Relaxed structures: PtNi3Ge2Si2

In PtNi3Ge2Si2, a fraction x of the Ni atoms was replaced by Pd. Every composition used one cell of 16 atoms with 6 of these sites, and the atoms and the lattice relaxed.

PtNi3Ge2Si2 (P4mm), relaxed in PBEsol (VASP):
{"group": "P4mm", "cell": {"a": 3.265, "c": 9.667}, "sites": [["Ge", "1a", 0, 0, 0.4134], ["Ge", "1b", 0.5, 0.5, 0.5757], ["Ni", "1a", 0, 0, 0.1658], ["Ni", "1a", 0, 0, 0.6703], ["Ni", "1b", 0.5, 0.5, 0.3213], ["Pt", "1b", 0.5, 0.5, 0.8366], ["Si", "1a", 0, 0, 0.928], ["Si", "1b", 0.5, 0.5, 0.0889]]}

PtNi3Ge2Si2 (P4mm), relaxed in r2SCAN (VASP):
{"group": "P4mm", "cell": {"a": 3.29, "c": 9.627}, "sites": [["Ge", "1a", 0, 0, 0.5864], ["Ge", "1b", 0.5, 0.5, 0.4244], ["Ni", "1a", 0, 0, 0.3306], ["Ni", "1a", 0, 0, 0.8344], ["Ni", "1b", 0.5, 0.5, 0.678], ["Pt", "1b", 0.5, 0.5, 0.1628], ["Si", "1a", 0, 0, 0.0726], ["Si", "1b", 0.5, 0.5, 0.9108]]}

Pt2Ni3Pd3Ge4Si4 (I4mm), relaxed in r2SCAN (VASP):
{"group": "I4mm", "cell": {"a": 4.767, "c": 19.829}, "sites": [["Ge", "2a", 0, 0, 0.2931], ["Ge", "2a", 0, 0, 0.7991], ["Ge", "4b", 0, 0.5, 0.2146], ["Ni", "2a", 0, 0, 0.9189], ["Ni", "4b", 0, 0.5, 0.3388], ["Pd", "2a", 0, 0, 0.1622], ["Pd", "2a", 0, 0, 0.4171], ["Pd", "2a", 0, 0, 0.6653], ["Pt", "4b", 0, 0.5, 0.0767], ["Si", "2a", 0, 0, 0.034], ["Si", "2a", 0, 0, 0.5393], ["Si", "4b", 0, 0.5, 0.4553]]}

PtPd3Ge2Si2 (P4mm), relaxed in r2SCAN (VASP):
{"group": "P4mm", "cell": {"a": 3.443, "c": 10.156}, "sites": [["Ge", "1a", 0, 0, 0.4162], ["Ge", "1b", 0.5, 0.5, 0.5834], ["Pd", "1a", 0, 0, 0.6768], ["Pd", "1b", 0.5, 0.5, 0.3245], ["Pd", "1b", 0.5, 0.5, 0.8428], ["Pt", "1a", 0, 0, 0.1556], ["Si", "1a", 0, 0, 0.9193], ["Si", "1b", 0.5, 0.5, 0.0814]]}
